Relaxed structures: AgAlS2

In AgAlS2, one Ag atom in 9 was replaced by Ru or Hf. All runs used one cell of 36 atoms, in which the atoms and the lattice relaxed.

AgAlS2 (P3m1), relaxed in HSE12:
{"group": "P3m1", "cell": {"a": 3.514, "c": 6.857}, "sites": [["Ag", "1a", 0, 0, 0.0018], ["Al", "1c", "2/3", "1/3", 0.537], ["S", "1a", 0, 0, 0.3571], ["S", "1b", "1/3", "2/3", 0.739]]}

Ru substituting for Ag in AgAlS2 (P3m1), 1 in 9, spin-polarized, relaxed in PBEsol:
{"group": "R3m", "cell": {"a": 10.466, "c": 20.282}, "sites": [["Ag", "3a", 0, 0, 0.3356], ["Ag", "3a", 0, 0, 0.6682], ["Ag", "18c", 0.0435, 0.3741, 0.6638], ["Al", "9b", 0.2144, 0.1072, 0.4854], ["Al", "9b", 0.2205, 0.4411, 0.8259], ["Al", "9b", 0.2222, 0.4444, 0.4861], ["Ru", "3a", 0, 0, 0.0047], ["S", "3a", 0, 0, 0.219], ["S", "3a", 0, 0, 0.5505], ["S", "3a", 0, 0, 0.8867], ["S", "9b", 0.1038, 0.2075, 0.0873], ["S", "9b", 0.1098, 0.5549, 0.0825], ["S", "9b", 0.1109, 0.2218, 0.7518], ["S", "18c", 0.0003, 0.3294, 0.5484]]}

Ru substituting for Ag in AgAlS2 (P3m1), 1 in 9, spin-polarized, relaxed in HSE12:
{"group": "R3m", "cell": {"a": 10.527, "c": 20.539}, "sites": [["Ag", "3a", 0, 0, 0.3333], ["Ag", "3a", 0, 0, 0.6662], ["Ag", "18c", 0.0134, 0.3428, 0.6655], ["Al", "9b", 0.2195, 0.1098, 0.4865], ["Al", "9b", 0.2219, 0.111, 0.8213], ["Al", "9b", 0.222, 0.4439, 0.8222], ["Ru", "3a", 0, 0, 0.003], ["S", "3a", 0, 0, 0.2152], ["S", "3a", 0, 0, 0.5477], ["S", "3a", 0, 0, 0.8836], ["S", "9b", 0.1084, 0.2168, 0.0864], ["S", "9b", 0.1104, 0.5552, 0.0859], ["S", "9b", 0.1107, 0.2215, 0.7541], ["S", "18c", 0.0016, 0.3343, 0.2139]]}

Ru substituting for Ag in AgAlS2 (P3m1), 1 in 9, spin-polarized, relaxed in HSE06:
{"group": "R3m", "cell": {"a": 10.539, "c": 20.547}, "sites": [["Ag", "3a", 0, 0, 0.3336], ["Ag", "3a", 0, 0, 0.6665], ["Ag", "18c", 0.019, 0.3486, 0.6653], ["Al", "9b", 0.2185, 0.1092, 0.4863], ["Al", "9b", 0.2217, 0.4435, 0.8227], ["Al", "9b", 0.2222, 0.1111, 0.821], ["Ru", "3a", 0, 0, 0.0032], ["S", "3a", 0, 0, 0.2156], ["S", "3a", 0, 0, 0.5481], ["S", "3a", 0, 0, 0.884], ["S", "9b", 0.1078, 0.2155, 0.0866], ["S", "9b", 0.1104, 0.5552, 0.0855], ["S", "9b", 0.1108, 0.2215, 0.754], ["S", "18c", 0.002, 0.3347, 0.214]]}

Hf substituting for Ag in AgAlS2 (P3m1), 1 in 9, relaxed in PBEsol:
36
Lattice="-0.1351 5.9826 6.8448 -5.1196 3.1169 -6.8523 -5.3798 -3.1111 7.0539" pbc="T T T"
Al -6.926 2.082 -3.845
Al -3.442 2.035 -3.46
Al -5.214 5.118 -3.465
S -5.272 3.034 -2.344
Ag -7.249 0.285 -0.079
Ag -8.648 2.672 -0.077
Ag -5.692 2.79 0.016
Ag -3.814 0.19 0.092
Ag -6.982 5.712 0.089
Hf -10.25 0.163 0.36
S -1.74 0.955 1.559
S -5.296 7.13 1.555
S -5.441 0.949 1.872
S -7.153 3.919 1.866
S -3.652 3.96 1.863
S -8.912 0.918 2.287
Al -3.677 2.06 3.246
Al -5.313 4.886 3.244
Al -5.293 -1.045 3.27
Al -8.808 5.042 3.261
Al -1.911 4.962 3.278
Al -7.078 1.985 3.416
S -3.477 0.001 4.313
S -6.995 6.098 4.301
S -5.352 2.981 4.626
S -1.884 2.952 4.559
S -3.641 5.994 4.555
S -6.99 -0.041 4.669
S -8.786 3.074 4.665
Ag -6.246 0.009 6.907
Ag -8.428 3.728 6.911
Ag -5.612 2.905 7.046
S -3.81 3.863 8.613
S -5.544 0.885 9.022
S -7.25 3.843 9.019
S -5.403 2.943 11.577
